Relaxed structures: GaAl2As2Sb

Films of GaAl2As2Sb with (010) faces were cut to different thicknesses. Each has the bulk's composition, and bare surfaces. Indices refer to the conventional cell of the ordered crystal (Cm). The in-plane lattice was held at the bulk's, and all atoms relaxed.

The (010) surface of GaAl2As2Sb (Cm), 4.2 Å film, relaxed in PBE (GPAW):
12
Lattice="12.5165 0.0001 0 -0.0109 5.8989 0 0 0 15.0891" pbc="T T F"
Sb 8.332 1.717 6.035
As 0.046 1.702 6.341
As 4.135 1.713 6.364
Al 6.18 2.755 7.248
Ga 10.493 2.753 7.214
Al 2.08 2.632 7.379
Al 8.333 5.582 7.71
Al 12.433 5.704 7.841
Ga 4.23 5.703 7.876
As 6.299 4.652 8.748
As 10.388 4.662 8.725
Sb 2.068 4.666 9.054

The (010) surface of GaAl2As2Sb (Cm), 6.3 Å film, relaxed in PBE (GPAW):
18
Lattice="12.5165 0.0001 0 -0.0109 5.8989 0 0 0 17.1783" pbc="T T F"
Sb 8.335 1.443 6.163
As 4.183 1.457 6.3
As 12.511 1.452 6.322
Al 2.09 2.593 6.909
Al 6.15 2.77 6.945
Ga 10.512 2.781 6.926
Al 8.345 0.161 8.589
Ga 4.266 0.344 8.589
Al 12.423 0.356 8.589
As 6.237 4.637 8.589
Sb 2.075 4.662 8.589
As 10.442 4.665 8.589
Al 6.15 2.77 10.234
Al 2.09 2.593 10.269
Ga 10.512 2.781 10.252
As 4.183 1.457 10.878
As 12.511 1.452 10.857
Sb 8.335 1.443 11.015

The (010) surface of GaAl2As2Sb (Cm), 8.4 Å film, relaxed in PBE (GPAW):
24
Lattice="12.5165 0.0001 0 -0.0109 5.8989 0 0 0 19.2674" pbc="T T F"
Sb 8.334 1.476 6.093
As 0.002 1.44 6.314
As 4.179 1.435 6.313
Al 2.093 2.532 7.011
Ga 10.516 2.711 7.024
Al 6.147 2.692 7.06
Al 8.344 0.039 8.387
Ga 4.255 0.226 8.512
Al 12.428 0.248 8.491
As 6.238 4.574 8.65
As 10.445 4.601 8.633
Sb 2.069 4.571 8.676
Sb 8.332 1.622 10.592
As 12.502 1.624 10.618
As 4.192 1.652 10.635
Al 6.164 3.197 10.777
Ga 10.508 3.175 10.755
Al 2.081 2.988 10.881
Al 12.4 5.642 12.207
Ga 4.253 5.66 12.244
Al 8.346 5.481 12.256
As 6.255 4.39 12.953
As 10.432 4.384 12.954
Sb 2.07 4.426 13.174
